Relaxed structures: PbS

Films of PbS with (110) faces were cut to different thicknesses. Each has the bulk's composition, and bare surfaces. The in-plane lattice was held at the bulk's, and all atoms relaxed.

The (110) surface of PbS (Fm-3m), 8.5 Å film, relaxed in PBE (VASP):
8
Lattice="6.0075 0 0 0 4.2479 0 0 0 19.3719" pbc="T T F"
Pb 0 0 6.447
S 3.004 0 6.652
S 0 2.124 8.195
Pb 3.004 2.124 8.414
Pb 0 0 10.958
S 3.004 0 11.176
S 0 2.124 12.72
Pb 3.004 2.124 12.925

The (110) surface of PbS (Fm-3m), 12.7 Å film, relaxed in PBE (VASP):
12
Lattice="6.0075 0 0 0 4.2479 0 0 0 23.6198" pbc="T T F"
Pb 0 0 6.413
S 3.004 0 6.563
S 0 2.124 8.18
Pb 3.004 2.124 8.347
Pb 0 0 10.817
S 3.004 0 10.981
S 0 2.124 12.639
Pb 3.004 2.124 12.802
Pb 0 0 15.273
S 3.004 0 15.44
S 0 2.124 17.056
Pb 3.004 2.124 17.206
